Relaxed structures: YVO4

In YVO4, every O atom was replaced by S or Se. Each began in the structure of YVO4, and the atoms and the lattice relaxed within its symmetry.

YVS4 (I41/a), relaxed in PBEsol (Quantum ESPRESSO):
{"group": "I4_1/a", "origin": 2, "cell": {"a": 6.037, "c": 13.778}, "sites": [["S", "16f", 0.1427, 0.4792, 0.2946], ["V", "4b", 0, 0.25, 0.625], ["Y", "4a", 0, 0.25, 0.125]]}

YVS4 (I41/a), relaxed in r2SCAN (VASP):
{"group": "I4_1/a", "origin": 2, "cell": {"a": 6.109, "c": 13.99}, "sites": [["S", "16f", 0.144, 0.4825, 0.2957], ["V", "4b", 0, 0.25, 0.625], ["Y", "4a", 0, 0.25, 0.125]]}

YVSe4 (I41/a), relaxed in PBEsol (Quantum ESPRESSO):
{"group": "I4_1/a", "origin": 2, "cell": {"a": 6.345, "c": 14.417}, "sites": [["Se", "16f", 0.1432, 0.4747, 0.7947], ["V", "4a", 0, 0.25, 0.125], ["Y", "4b", 0, 0.25, 0.625]]}
